Crystal record: AgSbO2 (Pmc21)

AgSbO2 was built from AgBiO2 (Pmc21; itself made from PbO by substitution) by replacing Bi by Sb.

Structure relaxed by PBE in the program VASP.

Computing times, on virtual CPUs of a shared server
Method | k-points | One run
PBE (VASP) | 8×6×8 | 3.4 min on 2 CPUs
One run is the wall time to compute the 8-atom cell from scratch, at fixed geometry with those k-points, plus any analysis of its bands, orbitals and charges, which differs between methods.

A machine-learned potential finds that this structure, once disturbed, distorts and gains at least 80 meV per atom. In PBE, the conduction edge lies off the points of symmetry and was only roughly located, which at times puts the electron mass 10% or more off.

The crystal is orthorhombic (Pmc21). Its primitive cell in extended XYZ format, in Å:
8
Lattice="4.3725 0 0 0 5.5389 0 0 0 5.1197" pbc="T T T"
O 0 4.846 0.481
O 2.186 1.338 5.008
O 0 0.693 3.04
O 2.186 4.201 2.448
Ag 2.186 3.817 4.864
Ag 2.186 1.722 2.304
Sb 0 1.271 5.007
Sb 0 4.268 2.447

Ag has 5 O at 2.45 to 2.73 Å; Sb has 4 O at 2.05 to 2.19 Å.

Band gap (eV): PBE gives 0.64
Formation energy (eV/atom): PBE gives −0.776
Volume per atom (Å³): PBE gives 15.50
Harmonic-mean electron mass (m_e): PBE gives 0.337
Harmonic-mean hole mass (m_e): PBE gives 0.34

In PBE the gap is indirect; the valence edge is mainly O p and Sb s. Local-orbital LDA in the program CP2K disagrees on the volume per atom, giving 14.13 Å³. The machine-learned potential MACE-MPA-0 has no result, as it relaxes the parent to another structure.